Crystal record: VSi6C7 (R3m)

The starting structure is that of SiC (R3m), with the Si on one of its sites replaced by V.

Method
VASP relaxed the atoms and the lattice in PBE, with PBE PAW potentials (C, Si, V_pv), a 520 eV cutoff, Gaussian smearing of 0.1 eV and 10×10×10 k-points along the computed cell's own vectors. The spins are collinear and spin–orbit coupling is left out, so no moment has an orbital part. An atom's moment is the part within a sphere round it, so the atoms' moments needn't add up to the cell's. In a test, such moments on V to Ni lay typically 0.2 to 0.4 μB from measured ordered moments. In a test, a search of spin orders like the one below ended with antiparallel spins for three in four known antiferromagnets, and with parallel ones for seven in eight ferromagnets.

Computing times, on virtual CPUs of a shared server
Method | k-points | Work | Runs | Total CPU time
PBE (VASP) | 10×10×10 | 1 cell of 14 atoms, relaxed | 7 | 17 h
A total includes any relaxation, mostly from another method's geometry, and further runs for band edges, spin states, other properties or references, whose cells and meshes can differ.

The PBE formation energy is against the pure elements, each relaxed by the same method, and has no fitted corrections. In a test on known compounds, such values lay typically 0.05 eV per atom from measured enthalpies, and over 0.18 in one case of ten. It doesn't show whether the crystal is stable against other compounds.

Structure
The crystal is trigonal, R3m (No. 160, hexagonal axes), with a = 3.105 Å, c = 53.853 Å. These and the sites are of the conventional cell, and the computed one has 14 atoms.

Element | Site | Position | Spin moment in PBE (μB)
C | 3a | 0, 0, 0.8474 | −0.01
C | 3a | 0, 0, 0.7487 | 0.00
C | 3a | 0, 0, 0.6079 | 0.00
C | 3a | 0, 0, 0.4621 | −0.06
C | 3a | 0, 0, 0.3214 | 0.00
C | 3a | 0, 0, 0.2275 | 0.01
C | 3a | 0, 0, 0.0350 | 0.00
Si | 3a | 0, 0, 0.7132 | 0.00
Si | 3a | 0, 0, 0.5724 | 0.00
Si | 3a | 0, 0, 0.4271 | 0.01
Si | 3a | 0, 0, 0.2860 | 0.00
Si | 3a | 0, 0, 0.1919 | 0.01
Si | 3a | 0, 0, 0.9996 | 0.00
V | 3a | 0, 0, 0.8099 | 0.76

Results
Net spin moment of the 14-atom cell: PBE gives 0.88 μB
Formation energy: PBE gives −0.094 eV/atom
Volume: PBE gives 10.70 Å³ per atom

In PBE the state given has parallel spins, and no gap or one of under 0.1 eV. Its spins started with sizes of 2.5 μB on V. The crystal was first relaxed from a start with parallel spins, and two other patterns of signs were then tried at that geometry. The first state is the one given. The nearest other had antiparallel spins that cancel, and lay within 1 meV per atom of V of it, above or below. So small a difference leaves the true order open. The relaxation kept the symmetry of the atoms and their starting spins. Any distortions of under 0.02 Å were then averaged out.